Crystal record: Eu2CoAg (P4/mmm)

This crystal was built from Ca2CoAg (P4/mmm; itself made from TmPd by substitution) by replacing Ca by Eu.

How was it computed?
The geometry is from PBEsol (VASP, 500 eV cutoff) under symmetry constraints. Values from the machine-learned potential PET-OMat-S follow a separate relaxation.

Computing times, on virtual CPUs of a shared server
Method | k-points | One run
PBEsol (VASP) | 11×11×5 | 9.9 min on 16 CPUs
PET-OMat-S | n/a | under 1 s on 1 CPU
One run is the wall time to compute the 4-atom cell from scratch, at fixed geometry with those k-points, plus any analysis of its bands, orbitals and charges, which differs between methods.

PBEsol: Without U the 4f levels lie too near the Fermi level. The spins were started parallel, and another order may lie lower.

Where are the atoms?
The crystal is tetragonal (P4/mmm). Its primitive cell in extended XYZ format, in Å:
4
Lattice="-3.4241 0 0 0 -3.4241 0 0 0 7.4628" pbc="T T T"
Eu -1.712 -1.712 2.08
Eu -1.712 -1.712 5.383
Co 0 0 3.731
Ag 0 0 0

What is known of its stability?
At 0 K, PET-OMat-S finds no imaginary vibration in a supercell of 16 atoms.

What does the calculation predict?
Property | Method and value
Formation energy (eV/atom) | PET-OMat-S gives −0.038
Volume per atom (Å³) | PET-OMat-S gives 24.18
Bulk modulus (GPa) | PET-OMat-S gives 40